Relaxed structures: Ag6ZnSn

Biaxial strain was applied to Ag6ZnSn in the (100) plane. Positive strain is tensile. Indices refer to the conventional cell of the ordered crystal (Pmm2). The atoms and the rest of the lattice relaxed, so that the only stress is the imposed one.

Ag6ZnSn (Pmm2), -2.4% biaxial strain in the (100) plane, relaxed in PBEsol (VASP):
{"group": "Pmm2", "cell": {"a": 4.773, "b": 5.688, "c": 4.891}, "sites": [["Ag", "1b", 0, 0.5, 0.3394], ["Ag", "1c", 0.5, 0, 0.6696], ["Ag", "2g", 0, 0.2563, 0.8324], ["Ag", "2h", 0.5, 0.2572, 0.1634], ["Sn", "1a", 0, 0, 0.3303], ["Zn", "1d", 0.5, 0.5, 0.669]]}

Ag6ZnSn (Pmm2), -1.2% biaxial strain in the (100) plane, relaxed in PBEsol (VASP):
{"group": "Pmm2", "cell": {"a": 4.723, "b": 5.758, "c": 4.951}, "sites": [["Ag", "1b", 0, 0.5, 0.3405], ["Ag", "1c", 0.5, 0, 0.6703], ["Ag", "2g", 0, 0.2574, 0.8319], ["Ag", "2h", 0.5, 0.2574, 0.1632], ["Sn", "1a", 0, 0, 0.3298], ["Zn", "1d", 0.5, 0.5, 0.6691]]}

Ag6ZnSn (Pmm2), +1.2% biaxial strain in the (100) plane, relaxed in PBEsol (VASP):
{"group": "Pmm2", "cell": {"a": 4.619, "b": 5.898, "c": 5.072}, "sites": [["Ag", "1b", 0, 0.5, 0.3425], ["Ag", "1c", 0.5, 0, 0.6725], ["Ag", "2g", 0, 0.2601, 0.8303], ["Ag", "2h", 0.5, 0.2578, 0.1632], ["Sn", "1a", 0, 0, 0.3285], ["Zn", "1d", 0.5, 0.5, 0.6695]]}

Ag6ZnSn (Pmm2), +2.4% biaxial strain in the (100) plane, relaxed in PBEsol (VASP):
{"group": "Pmm2", "cell": {"a": 4.568, "b": 5.968, "c": 5.132}, "sites": [["Ag", "1b", 0, 0.5, 0.3439], ["Ag", "1c", 0.5, 0, 0.6737], ["Ag", "2g", 0, 0.2615, 0.8295], ["Ag", "2h", 0.5, 0.2581, 0.1629], ["Sn", "1a", 0, 0, 0.3278], ["Zn", "1d", 0.5, 0.5, 0.6699]]}

Ag6ZnSn (Pmm2), +2.4% biaxial strain in the (100) plane, other dimensions held, relaxed in PBEsol (VASP):
{"group": "Pmm2", "cell": {"a": 4.674, "b": 5.968, "c": 5.132}, "sites": [["Ag", "1b", 0, 0.5, 0.3429], ["Ag", "1c", 0.5, 0, 0.6732], ["Ag", "2g", 0, 0.2608, 0.8306], ["Ag", "2h", 0.5, 0.2582, 0.1624], ["Sn", "1a", 0, 0, 0.3286], ["Zn", "1d", 0.5, 0.5, 0.6693]]}
